Relaxed structures: Si6CGe5

In Si6CGe5, one Si atom in 12 (site 2 of 4) was replaced by B, In or Sb. All runs used one cell of 24 atoms, in which the atoms and the lattice relaxed.

B substituting for Si (site 2 of 4) in Si6CGe5 (Pmm2), 1 in 12, spin-polarized, relaxed in PBE (GPAW):
24
Lattice="-3.9289 0 -5.2762 3.861 0 -5.2274 0 -11.431 0" pbc="T T T"
Si -0.047 -5.717 -10.461
Ge -0.022 -7.81 -9.232
Ge -0.022 -3.624 -9.232
C 0.267 -0.002 -9.175
Si -1.407 -0.002 -8.186
Si 1.834 -7.801 -7.7
Si 1.834 -3.633 -7.7
Ge 1.871 -9.988 -6.579
Ge -1.924 -9.69 -6.645
Ge -1.98 -5.717 -6.608
Ge -1.924 -1.744 -6.645
Ge 1.871 -1.446 -6.579
Ge 1.873 -5.717 -6.477
Si -3.864 -9.951 -5.225
Si -3.864 -1.483 -5.225
Si -0.097 -5.717 -5.144
Si -0.087 -9.953 -5.044
Si -0.087 -1.481 -5.044
C -0.745 -0.002 -4.075
Ge -0.1 -7.795 -3.883
Ge -0.1 -3.639 -3.883
B -2.067 -0.002 -3.157
Si 1.936 -7.694 -2.625
Si 1.936 -3.74 -2.625

In substituting for Si (site 2 of 4) in Si6CGe5 (Pmm2), 1 in 12, spin-polarized, relaxed in PBE (GPAW):
{"group": "Amm2", "cell": {"a": 11.488, "b": 7.725, "c": 10.967}, "sites": [["C", "4d", 0, 0.2189, 0.6417], ["Ge", "2b", 0.5, 0, 0.3692], ["Ge", "2b", 0.5, 0, 0.8704], ["Ge", "4c", 0.145, 0, 0.3759], ["Ge", "4c", 0.1616, 0, 0.8699], ["Ge", "8f", 0.32, 0.2484, 0.6222], ["In", "2a", 0, 0, 0.0416], ["Si", "2a", 0, 0, 0.5439], ["Si", "4c", 0.3253, 0, 0.4886], ["Si", "4c", 0.3296, 0, 0.995], ["Si", "4e", 0.5, 0.2488, 0.741], ["Si", "8f", 0.1366, 0.2451, 0.7405]]}

Sb substituting for Si (site 2 of 4) in Si6CGe5 (Pmm2), 1 in 12, spin-polarized, relaxed in PBE (GPAW):
{"group": "Amm2", "cell": {"a": 11.537, "b": 7.864, "c": 10.787}, "sites": [["C", "4d", 0, 0.2052, 0.6418], ["Ge", "2b", 0.5, 0, 0.3666], ["Ge", "2b", 0.5, 0, 0.8726], ["Ge", "4c", 0.1444, 0, 0.3722], ["Ge", "4c", 0.162, 0, 0.8723], ["Ge", "8f", 0.3199, 0.2456, 0.6214], ["Sb", "2a", 0, 0, 0.0483], ["Si", "2a", 0, 0, 0.5409], ["Si", "4c", 0.325, 0, 0.4859], ["Si", "4c", 0.3304, 0, 0.9978], ["Si", "4e", 0.5, 0.2467, 0.7416], ["Si", "8f", 0.1361, 0.2426, 0.7406]]}
